Relaxed structures: TiN

Biaxial strain was applied to TiN in the (001) plane. Positive strain is tensile. The atoms and the rest of the lattice relaxed, so that the only stress is the imposed one.

TiN (Fm-3m), -2% biaxial strain in the (001) plane, relaxed in PBE (GPAW):
{"group": "I4/mmm", "cell": {"a": 2.946, "c": 4.287}, "sites": [["N", "2b", 0, 0, 0.5], ["Ti", "2a", 0, 0, 0]]}

TiN (Fm-3m), -1% biaxial strain in the (001) plane, relaxed in PBE (GPAW):
{"group": "I4/mmm", "cell": {"a": 2.976, "c": 4.268}, "sites": [["N", "2b", 0, 0, 0.5], ["Ti", "2a", 0, 0, 0]]}

TiN (Fm-3m), +1% biaxial strain in the (001) plane, relaxed in PBE (GPAW):
{"group": "I4/mmm", "cell": {"a": 3.036, "c": 4.234}, "sites": [["N", "2b", 0, 0, 0.5], ["Ti", "2a", 0, 0, 0]]}

TiN (Fm-3m), +2% biaxial strain in the (001) plane, relaxed in PBE (GPAW):
{"group": "I4/mmm", "cell": {"a": 3.066, "c": 4.217}, "sites": [["N", "2b", 0, 0, 0.5], ["Ti", "2a", 0, 0, 0]]}

TiN (Fm-3m), +2% biaxial strain in the (001) plane, other dimensions held, relaxed in PBE (GPAW):
{"group": "I4/mmm", "cell": {"a": 3.066, "c": 4.251}, "sites": [["N", "2b", 0, 0, 0.5], ["Ti", "2a", 0, 0, 0]]}
